Relaxed structures: Ga2Al2PSb3

Biaxial strain was applied to Ga2Al2PSb3 in the (001) plane. Positive strain is tensile. Indices refer to the conventional cell of the ordered crystal (Pm). The atoms and the rest of the lattice relaxed, so that the only stress is the imposed one.

Ga2Al2PSb3 (Pm), relaxed in r2SCAN (VASP):
{"group": "Pm", "cell": {"a": 6.954, "b": 4.223, "c": 7.321, "beta": 90.04}, "sites": [["Al", "1a", 0.0103, 0, 0.8354], ["Al", "1b", 0.9664, 0.5, 0.334], ["Ga", "1a", 0.5083, 0, 0.1864], ["Ga", "1b", 0.511, 0.5, 0.6434], ["P", "1b", 0.6217, 0.5, 0.3318], ["Sb", "1a", 0.1236, 0, 0.1769], ["Sb", "1a", 0.6281, 0, 0.8337], ["Sb", "1b", 0.1309, 0.5, 0.6583]]}

Ga2Al2PSb3 (Pm), relaxed in PBE+D3 (CP2K):
{"group": "Pm", "cell": {"a": 6.99, "b": 4.246, "c": 7.356, "beta": 90.04}, "sites": [["Al", "1a", 0.0118, 0, 0.8339], ["Al", "1b", 0.9651, 0.5, 0.3333], ["Ga", "1a", 0.5057, 0, 0.1877], ["Ga", "1b", 0.5137, 0.5, 0.6447], ["P", "1b", 0.6214, 0.5, 0.3318], ["Sb", "1a", 0.121, 0, 0.1762], ["Sb", "1a", 0.6302, 0, 0.8356], ["Sb", "1b", 0.1314, 0.5, 0.6568]]}

Ga2Al2PSb3 (Pm), +0.75% biaxial strain in the (001) plane, relaxed in PBEsol (VASP):
{"group": "Pm", "cell": {"a": 6.984, "b": 4.242, "c": 7.263, "beta": 90.07}, "sites": [["Al", "1a", 0.0108, 0, 0.836], ["Al", "1b", 0.9648, 0.5, 0.3341], ["Ga", "1a", 0.5082, 0, 0.1859], ["Ga", "1b", 0.5112, 0.5, 0.6428], ["P", "1b", 0.6204, 0.5, 0.3297], ["Sb", "1a", 0.1244, 0, 0.1799], ["Sb", "1a", 0.6285, 0, 0.8323], ["Sb", "1b", 0.1321, 0.5, 0.6593]]}

Ga2Al2PSb3 (Pm), +0.75% biaxial strain in the (001) plane, relaxed in PBE+D3 (CP2K):
{"group": "Pm", "cell": {"a": 7.042, "b": 4.278, "c": 7.324, "beta": 90.04}, "sites": [["Al", "1a", 0.0108, 0, 0.8333], ["Al", "1b", 0.9652, 0.5, 0.3332], ["Ga", "1a", 0.5055, 0, 0.1892], ["Ga", "1b", 0.5136, 0.5, 0.6438], ["P", "1b", 0.6223, 0.5, 0.3308], ["Sb", "1a", 0.121, 0, 0.1773], ["Sb", "1a", 0.63, 0, 0.8346], ["Sb", "1b", 0.1319, 0.5, 0.6579]]}

Ga2Al2PSb3 (Pm), +1.5% biaxial strain in the (001) plane, relaxed in PBEsol (VASP):
{"group": "Pm", "cell": {"a": 7.036, "b": 4.274, "c": 7.226, "beta": 90.05}, "sites": [["Al", "1a", 0.0104, 0, 0.8354], ["Al", "1b", 0.9644, 0.5, 0.3337], ["Ga", "1a", 0.5079, 0, 0.1858], ["Ga", "1b", 0.5107, 0.5, 0.6432], ["P", "1b", 0.6209, 0.5, 0.329], ["Sb", "1a", 0.1245, 0, 0.1812], ["Sb", "1a", 0.6292, 0, 0.8311], ["Sb", "1b", 0.1326, 0.5, 0.6605]]}

Ga2Al2PSb3 (Pm), +1.5% biaxial strain in the (001) plane, relaxed in PBE+D3 (CP2K):
{"group": "Pm", "cell": {"a": 7.095, "b": 4.31, "c": 7.291, "beta": 90.02}, "sites": [["Al", "1a", 0.0101, 0, 0.8328], ["Al", "1b", 0.965, 0.5, 0.3331], ["Ga", "1a", 0.5053, 0, 0.1896], ["Ga", "1b", 0.5134, 0.5, 0.6436], ["P", "1b", 0.6231, 0.5, 0.3299], ["Sb", "1a", 0.1209, 0, 0.1785], ["Sb", "1a", 0.6304, 0, 0.8334], ["Sb", "1b", 0.1322, 0.5, 0.6592]]}

Ga2Al2PSb3 (Pm), +2.25% biaxial strain in the (001) plane, relaxed in PBEsol (VASP):
{"group": "Pm", "cell": {"a": 7.087, "b": 4.306, "c": 7.19, "beta": 90.02}, "sites": [["Al", "1a", 0.01, 0, 0.8346], ["Al", "1b", 0.964, 0.5, 0.3332], ["Ga", "1a", 0.5076, 0, 0.186], ["Ga", "1b", 0.5104, 0.5, 0.6439], ["P", "1b", 0.6212, 0.5, 0.3284], ["Sb", "1a", 0.1245, 0, 0.1823], ["Sb", "1a", 0.6297, 0, 0.8301], ["Sb", "1b", 0.133, 0.5, 0.6615]]}

Ga2Al2PSb3 (Pm), +2.25% biaxial strain in the (001) plane, relaxed in r2SCAN (VASP):
{"group": "Pm", "cell": {"a": 7.111, "b": 4.318, "c": 7.226, "beta": 90.02}, "sites": [["Al", "1a", 0.0094, 0, 0.1658], ["Al", "1b", 0.9653, 0.5, 0.6664], ["Ga", "1a", 0.5074, 0, 0.8145], ["Ga", "1b", 0.5099, 0.5, 0.3557], ["P", "1b", 0.6228, 0.5, 0.6704], ["Sb", "1a", 0.1235, 0, 0.8192], ["Sb", "1a", 0.63, 0, 0.1699], ["Sb", "1b", 0.1321, 0.5, 0.3383]]}

Ga2Al2PSb3 (Pm), +2.25% biaxial strain in the (001) plane, relaxed in PBE+D3 (CP2K):
{"group": "Pm", "cell": {"a": 7.147, "b": 4.342, "c": 7.258, "beta": 90.01}, "sites": [["Al", "1a", 0.0098, 0, 0.8325], ["Al", "1b", 0.9645, 0.5, 0.3331], ["Ga", "1a", 0.5052, 0, 0.1889], ["Ga", "1b", 0.5133, 0.5, 0.6439], ["P", "1b", 0.6231, 0.5, 0.3289], ["Sb", "1a", 0.1209, 0, 0.1802], ["Sb", "1a", 0.6309, 0, 0.832], ["Sb", "1b", 0.1327, 0.5, 0.6605]]}

Ga2Al2PSb3 (Pm), +2.25% biaxial strain in the (001) plane, other dimensions held, relaxed in PBEsol (VASP):
{"group": "Pm", "cell": {"a": 7.087, "b": 4.306, "c": 7.297, "beta": 90.07}, "sites": [["Al", "1a", 0.0103, 0, 0.8351], ["Al", "1b", 0.9651, 0.5, 0.334], ["Ga", "1a", 0.5078, 0, 0.1857], ["Ga", "1b", 0.5107, 0.5, 0.6434], ["P", "1b", 0.6215, 0.5, 0.3301], ["Sb", "1a", 0.1236, 0, 0.1802], ["Sb", "1a", 0.6292, 0, 0.8312], ["Sb", "1b", 0.1322, 0.5, 0.6603]]}

Ga2Al2PSb3 (Pm), +2.25% biaxial strain in the (001) plane, other dimensions held, relaxed in PBE+D3 (CP2K):
{"group": "Pm", "cell": {"a": 7.147, "b": 4.342, "c": 7.356, "beta": 90.04}, "sites": [["Al", "1a", 0.0106, 0, 0.8329], ["Al", "1b", 0.965, 0.5, 0.3333], ["Ga", "1a", 0.5053, 0, 0.1874], ["Ga", "1b", 0.5133, 0.5, 0.645], ["P", "1b", 0.6228, 0.5, 0.3309], ["Sb", "1a", 0.1203, 0, 0.1783], ["Sb", "1a", 0.6311, 0, 0.8329], ["Sb", "1b", 0.1319, 0.5, 0.6592]]}
